Relaxed structures: ScGaMgO4

Biaxial strain was applied to ScGaMgO4 in the (10-10) plane. Positive strain is tensile. The atoms and the rest of the lattice relaxed, so that the only stress is the imposed one.

ScGaMgO4 (R3m), +1.5% biaxial strain in the (10-10) plane, relaxed in PBE (VASP):
{"group": "Cm", "cell": {"a": 5.693, "b": 3.383, "c": 8.771, "beta": 102.28}, "sites": [["Ga", "2a", 0.2129, 0, 0.6405], ["Mg", "2a", 0.2819, 0.5, 0.3467], ["O", "2a", 0.139, 0, 0.4056], ["O", "2a", 0.2029, 0.5, 0.1099], ["O", "2a", 0.2923, 0, 0.8712], ["O", "2a", 0.3735, 0.5, 0.6338], ["Sc", "2a", 0.4975, 0.5, 0.9923]]}

ScGaMgO4 (R3m), +3% biaxial strain in the (10-10) plane, relaxed in PBE (VASP):
{"group": "Cm", "cell": {"a": 5.617, "b": 3.433, "c": 8.883, "beta": 101.74}, "sites": [["Ga", "2a", 0.2123, 0, 0.6407], ["Mg", "2a", 0.2814, 0.5, 0.3456], ["O", "2a", 0.1436, 0, 0.4071], ["O", "2a", 0.2025, 0.5, 0.1096], ["O", "2a", 0.294, 0, 0.8708], ["O", "2a", 0.3691, 0.5, 0.6348], ["Sc", "2a", 0.4972, 0.5, 0.9913]]}

ScGaMgO4 (R3m), +4.5% biaxial strain in the (10-10) plane, relaxed in PBE (VASP):
{"group": "Cm", "cell": {"a": 5.544, "b": 3.483, "c": 8.995, "beta": 101.22}, "sites": [["Ga", "2a", 0.2116, 0, 0.6409], ["Mg", "2a", 0.2811, 0.5, 0.3449], ["O", "2a", 0.1481, 0, 0.4084], ["O", "2a", 0.2021, 0.5, 0.1094], ["O", "2a", 0.2957, 0, 0.8703], ["O", "2a", 0.3646, 0.5, 0.6356], ["Sc", "2a", 0.4968, 0.5, 0.9905]]}

ScGaMgO4 (R3m), +4.5% biaxial strain in the (10-10) plane, other dimensions held, relaxed in PBE (VASP):
{"group": "Cm", "cell": {"a": 5.773, "b": 3.483, "c": 9.031, "beta": 102.3}, "sites": [["Ga", "2a", 0.2122, 0, 0.6413], ["Mg", "2a", 0.2817, 0.5, 0.3473], ["O", "2a", 0.1413, 0, 0.4084], ["O", "2a", 0.2049, 0.5, 0.1075], ["O", "2a", 0.2921, 0, 0.8707], ["O", "2a", 0.3715, 0.5, 0.6347], ["Sc", "2a", 0.4963, 0.5, 0.9902]]}
